Relaxed structures: Sr3ZrAl2O9

One point defect at a time was put into Sr3ZrAl2O9: O vacancy (next to 1 Al and 1 Zr); Al vacancy. The perfect cell has 45 atoms. Its lattice was held, and the atoms relaxed.

Sr3ZrAl2O9 (started in P-3m1), relaxed in PBEsol:
{"group": "P-3", "cell": {"a": 5.504, "c": 6.786}, "sites": [["Al", "2d", "1/3", "2/3", 0.1583], ["O", "3e", 0, 0.5, 0], ["O", "6g", 0.1738, 0.826, 0.3209], ["Sr", "1a", 0, 0, 0], ["Sr", "2d", "1/3", "2/3", 0.6794], ["Zr", "1b", 0, 0, 0.5]]}

Sr3ZrAl2O9 (P-3m1), relaxed in r2SCAN+rVV10:
{"group": "P-3m1", "cell": {"a": 5.507, "c": 6.784}, "sites": [["Al", "2d", "1/3", "2/3", 0.1584], ["O", "3e", 0, 0.5, 0], ["O", "6i", 0.1742, 0.3484, 0.3207], ["Sr", "1a", 0, 0, 0], ["Sr", "2d", "1/3", "2/3", 0.6782], ["Zr", "1b", 0, 0, 0.5]]}

A neutral O vacancy (next to 1 Al and 1 Zr) in Sr3ZrAl2O9 (P-3m1), 45-atom cell, relaxed in r2SCAN:
44
Lattice="2.7607 -4.7817 -6.8039 -5.5214 0 -6.8039 2.7607 4.7817 -6.8039" pbc="T T T"
Zr 0.008 0.036 -17.003
O -1.449 -0.821 -15.809
O 1.495 -0.775 -15.81
O -0.099 1.783 -15.836
O -1.422 2.519 -13.741
O 1.339 -2.395 -13.631
O -1.388 -2.327 -13.599
Sr 0.013 -0.014 -13.596
O 2.759 -0.02 -13.602
Sr 5.461 0.012 -13.556
Al -0.039 -3.174 -12.573
Al -2.768 1.595 -12.517
Al 2.781 1.588 -12.486
O -1.324 -3.948 -11.453
Sr -2.732 -1.593 -11.507
O 4.099 0.764 -11.458
O -1.354 0.876 -11.522
O 0.008 -1.685 -11.405
Sr 2.754 -1.551 -11.43
O 1.466 0.812 -11.37
O -2.725 3.112 -11.402
Sr -0.045 3.155 -11.413
Zr -0.034 -0.013 -10.219
O -1.646 -0.761 -9.065
O 2.836 -3.209 -8.953
O 1.381 -0.892 -8.969
Sr 2.694 1.514 -8.994
Sr -2.742 1.702 -9.009
O -0.009 1.654 -8.981
Sr 0.015 -3.195 -8.927
O 1.468 3.893 -8.922
Al 2.764 -1.611 -7.893
Al 0.02 3.18 -7.869
Al -2.624 -1.654 -7.762
O -2.873 0.008 -6.929
O -1.316 -2.37 -6.753
O 1.402 -2.401 -6.786
Sr 0.031 0.016 -6.829
O 2.743 0.037 -6.82
O 1.322 2.342 -6.719
O -1.454 0.769 -4.688
O 0.128 -1.713 -4.477
O 1.531 0.749 -4.484
Zr -0.112 0.051 -3.507

A neutral O vacancy (next to 1 Al and 1 Zr) in Sr3ZrAl2O9 (P-3m1), 45-atom cell, relaxed in PBEsol:
44
Lattice="2.7522 -4.7669 -6.7856 -5.5043 0 -6.7856 2.7522 4.7669 -6.7856" pbc="T T T"
Zr 0.01 0.037 -16.953
O -1.444 -0.817 -15.77
O 1.493 -0.77 -15.77
O -0.102 1.775 -15.798
O -1.433 2.513 -13.705
O 1.336 -2.384 -13.597
O -1.382 -2.313 -13.559
Sr 0.014 -0.018 -13.558
O 2.747 -0.013 -13.567
Sr 5.443 0.013 -13.516
Al -0.036 -3.168 -12.543
Al -2.755 1.593 -12.49
Al 2.773 1.584 -12.453
Sr -2.722 -1.589 -11.48
O -1.338 0.871 -11.501
O -1.32 -3.938 -11.419
O 0.013 -1.682 -11.372
Sr 2.746 -1.54 -11.404
O 4.09 0.753 -11.431
O -2.712 3.102 -11.363
Sr -0.05 3.144 -11.386
O 1.463 0.806 -11.335
Zr -0.038 -0.015 -10.19
O -1.647 -0.751 -9.052
Sr 2.683 1.507 -8.97
O -0.007 1.646 -8.961
Sr -2.734 1.701 -8.982
Sr 0.014 -3.184 -8.894
O 2.831 -3.203 -8.926
O 1.369 -0.892 -8.946
O 1.473 3.88 -8.892
Al 2.753 -1.604 -7.87
Al 0.022 3.17 -7.846
Al -2.628 -1.642 -7.746
O -2.874 0.017 -6.915
O 1.395 -2.393 -6.766
Sr 0.032 0.02 -6.813
O 2.729 0.034 -6.806
O -1.316 -2.354 -6.731
O 1.31 2.334 -6.693
O -1.443 0.758 -4.681
O 0.139 -1.714 -4.453
O 1.535 0.741 -4.466
Zr -0.105 0.048 -3.494

A neutral O vacancy (next to 1 Al and 1 Zr) in Sr3ZrAl2O9 (P-3m1), 45-atom cell, relaxed in r2SCAN+rVV10:
44
Lattice="2.7534 -4.7691 -6.784 -5.5068 0 -6.784 2.7534 4.7691 -6.784" pbc="T T T"
Zr 0.007 0.036 -16.952
O -1.447 -0.819 -15.763
O 1.493 -0.772 -15.762
O -0.105 1.782 -15.794
O -1.425 2.514 -13.701
O 1.337 -2.388 -13.59
O -1.383 -2.319 -13.557
Sr 0.014 -0.013 -13.557
O 2.751 -0.018 -13.563
Sr 5.447 0.013 -13.515
Al -0.036 -3.167 -12.538
Al -2.758 1.593 -12.485
Al 2.773 1.583 -12.454
Sr -2.724 -1.591 -11.469
O -1.348 0.874 -11.493
O -1.317 -3.938 -11.416
O 0.01 -1.684 -11.37
Sr 2.747 -1.549 -11.39
O 4.088 0.762 -11.426
O -2.718 3.103 -11.367
Sr -0.041 3.149 -11.374
O 1.463 0.81 -11.338
Zr -0.036 -0.013 -10.188
O -1.65 -0.754 -9.043
Sr 2.687 1.509 -8.973
Sr -2.734 1.698 -8.986
O -0.009 1.651 -8.955
Sr 0.015 -3.187 -8.911
O 2.831 -3.2 -8.924
O 1.376 -0.892 -8.943
O 1.465 3.881 -8.893
Al 2.756 -1.606 -7.867
Al 0.02 3.171 -7.842
Al -2.623 -1.647 -7.742
O -2.867 0.01 -6.907
O 1.397 -2.394 -6.766
Sr 0.03 0.013 -6.808
O 2.734 0.035 -6.802
O -1.315 -2.362 -6.736
O 1.316 2.335 -6.697
O -1.447 0.766 -4.673
O 0.129 -1.712 -4.465
O 1.533 0.746 -4.47
Zr -0.105 0.048 -3.492

A neutral Al vacancy in Sr3ZrAl2O9 (P-3m1), 45-atom cell, relaxed in r2SCAN:
{"group": "R3", "cell": {"a": 9.563, "c": 20.412}, "sites": [["Al", "3a", 0, 0, 0.3858], ["Al", "3a", 0, 0, 0.7196], ["Al", "9b", 0.004, 0.3478, 0.9459], ["O", "9b", 0.004, 0.8435, 0.7723], ["O", "9b", 0.0058, 0.1655, 0.3326], ["O", "9b", 0.0081, 0.8353, 0.1102], ["O", "9b", 0.0096, 0.8472, 0.4408], ["O", "9b", 0.1476, 0.4781, 0.663], ["O", "9b", 0.161, 0.3421, 0.8918], ["O", "9b", 0.1647, 0.3421, 0.5644], ["O", "9b", 0.1673, 0.3424, 0.2249], ["O", "9b", 0.1682, 0.0102, 0.6657], ["Sr", "3a", 0, 0, 0.2171], ["Sr", "3a", 0, 0, 0.5592], ["Sr", "3a", 0, 0, 0.9076], ["Sr", "9b", 0.0019, 0.6801, 0.0023], ["Sr", "9b", 0.015, 0.3469, 0.7716], ["Zr", "9b", 0.0085, 0.6721, 0.5005]]}

A neutral Al vacancy in Sr3ZrAl2O9 (P-3m1), 45-atom cell, relaxed in PBEsol:
{"group": "R3", "cell": {"a": 9.534, "c": 20.357}, "sites": [["Al", "3a", 0, 0, 0.3856], ["Al", "3a", 0, 0, 0.719], ["Al", "9b", 0.0033, 0.3467, 0.946], ["O", "9b", 0.001, 0.1865, 0.9977], ["O", "9b", 0.0032, 0.8352, 0.1108], ["O", "9b", 0.0044, 0.843, 0.7718], ["O", "9b", 0.0067, 0.8447, 0.4405], ["O", "9b", 0.0071, 0.166, 0.3323], ["O", "9b", 0.1608, 0.3407, 0.8922], ["O", "9b", 0.1649, 0.3415, 0.5639], ["O", "9b", 0.1665, 0.3416, 0.2242], ["O", "9b", 0.1682, 0.0094, 0.6652], ["Sr", "3a", 0, 0, 0.2177], ["Sr", "3a", 0, 0, 0.559], ["Sr", "3a", 0, 0, 0.9093], ["Sr", "9b", 0.001, 0.6801, 0.0024], ["Sr", "9b", 0.0152, 0.3483, 0.7714], ["Zr", "9b", 0.0092, 0.6722, 0.5005]]}

A neutral Al vacancy in Sr3ZrAl2O9 (P-3m1), 45-atom cell, relaxed in r2SCAN+rVV10:
{"group": "R3", "cell": {"a": 9.538, "c": 20.352}, "sites": [["Al", "3a", 0, 0, 0.3857], ["Al", "3a", 0, 0, 0.7194], ["Al", "9b", 0.0037, 0.3472, 0.9461], ["O", "9b", 0.0038, 0.8435, 0.7723], ["O", "9b", 0.0061, 0.1657, 0.3326], ["O", "9b", 0.0064, 0.8359, 0.1102], ["O", "9b", 0.0086, 0.8464, 0.4407], ["O", "9b", 0.1482, 0.4795, 0.6634], ["O", "9b", 0.1609, 0.3416, 0.8921], ["O", "9b", 0.1646, 0.3419, 0.5641], ["O", "9b", 0.1667, 0.3421, 0.2248], ["O", "9b", 0.1681, 0.0096, 0.6656], ["Sr", "3a", 0, 0, 0.2176], ["Sr", "3a", 0, 0, 0.559], ["Sr", "3a", 0, 0, 0.907], ["Sr", "9b", 0.0015, 0.6799, 0.0022], ["Sr", "9b", 0.0141, 0.3465, 0.7718], ["Zr", "9b", 0.0083, 0.6719, 0.5004]]}
